Relaxed structures: Ca3PI3

One point defect at a time was put into Ca3PI3: P vacancy; Cu interstitial. The perfect cell has 28 atoms. Its lattice was held, and the atoms relaxed.

Ca3PI3 (I4132), relaxed in r2SCAN (VASP):
{"group": "I4_132", "cell": {"a": 12.388}, "sites": [["Ca", "24g", 0.1073, 0.3573, 0.125], ["I", "24h", 0.1215, 0.1285, 0.625], ["P", "8a", 0.125, 0.125, 0.125]]}

A neutral P vacancy in Ca3PI3 (I4132), 28-atom cell, relaxed in r2SCAN (VASP):
{"group": "R32", "cell": {"a": 17.519, "c": 10.728}, "sites": [["Ca", "9e", 0, 0.2678, 0.5], ["Ca", "9e", 0, 0.4818, 0.5], ["Ca", "18f", 0.0736, 0.1668, 0.1465], ["I", "9d", 0, 0.5044, 0], ["I", "9d", 0, 0.7472, 0], ["I", "18f", 0.0796, 0.9158, 0.6643], ["P", "9d", 0, 0.2495, 0]]}

A neutral P vacancy in Ca3PI3 (I4132), 28-atom cell, relaxed in PBEsol (Quantum ESPRESSO):
{"group": "R32", "cell": {"a": 17.216, "c": 10.543}, "sites": [["Ca", "9e", 0, 0.2671, 0.5], ["Ca", "9e", 0, 0.4826, 0.5], ["Ca", "18f", 0.0737, 0.1662, 0.1469], ["I", "9d", 0, 0.5059, 0], ["I", "9d", 0, 0.7456, 0], ["I", "18f", 0.0788, 0.9153, 0.6619], ["P", "9d", 0, 0.2493, 0]]}

A neutral Cu interstitial in Ca3PI3 (I4132), 28-atom cell, spin-polarized, relaxed in r2SCAN (VASP):
{"group": "C2", "cell": {"a": 17.519, "b": 12.388, "c": 12.388, "beta": 135.0}, "sites": [["Ca", "4c", 0.1074, 0.3753, 0.7117], ["Ca", "4c", 0.1222, 0.139, 0.4743], ["Ca", "4c", 0.1227, 0.3538, 0.2635], ["Ca", "4c", 0.1263, 0.1406, 0.003], ["Ca", "4c", 0.1474, 0.6029, 0.5236], ["Ca", "4c", 0.1483, 0.8817, 0.2784], ["Cu", "2a", 0, 0.0185, 0], ["I", "4c", 0.1182, 0.6301, 0.7471], ["I", "4c", 0.1237, 0.8721, 0.5054], ["I", "4c", 0.124, 0.6214, 0.2473], ["I", "4c", 0.1253, 0.8746, 0.9976], ["I", "4c", 0.1295, 0.3889, 0.0032], ["I", "4c", 0.1304, 0.1214, 0.7505], ["P", "4c", 0.1168, 0.1179, 0.2336], ["P", "4c", 0.1227, 0.3712, 0.495]]}

A neutral Cu interstitial in Ca3PI3 (I4132), 28-atom cell, spin-polarized, relaxed in PBEsol (Quantum ESPRESSO):
{"group": "C2", "cell": {"a": 17.216, "b": 12.173, "c": 12.173, "beta": 135.0}, "sites": [["Ca", "4c", 0.1085, 0.3755, 0.7135], ["Ca", "4c", 0.1218, 0.1381, 0.4747], ["Ca", "4c", 0.1224, 0.3546, 0.2621], ["Ca", "4c", 0.126, 0.1419, 0.0027], ["Ca", "4c", 0.1467, 0.6036, 0.5231], ["Ca", "4c", 0.1488, 0.8804, 0.2809], ["Cu", "2a", 0, 0.0137, 0], ["I", "4c", 0.1177, 0.6318, 0.7484], ["I", "4c", 0.1224, 0.8718, 0.507], ["I", "4c", 0.1227, 0.6211, 0.2446], ["I", "4c", 0.124, 0.8737, 0.996], ["I", "4c", 0.1312, 0.3918, 0.0047], ["I", "4c", 0.1324, 0.12, 0.7521], ["P", "4c", 0.1164, 0.1177, 0.2331], ["P", "4c", 0.1221, 0.3711, 0.494]]}
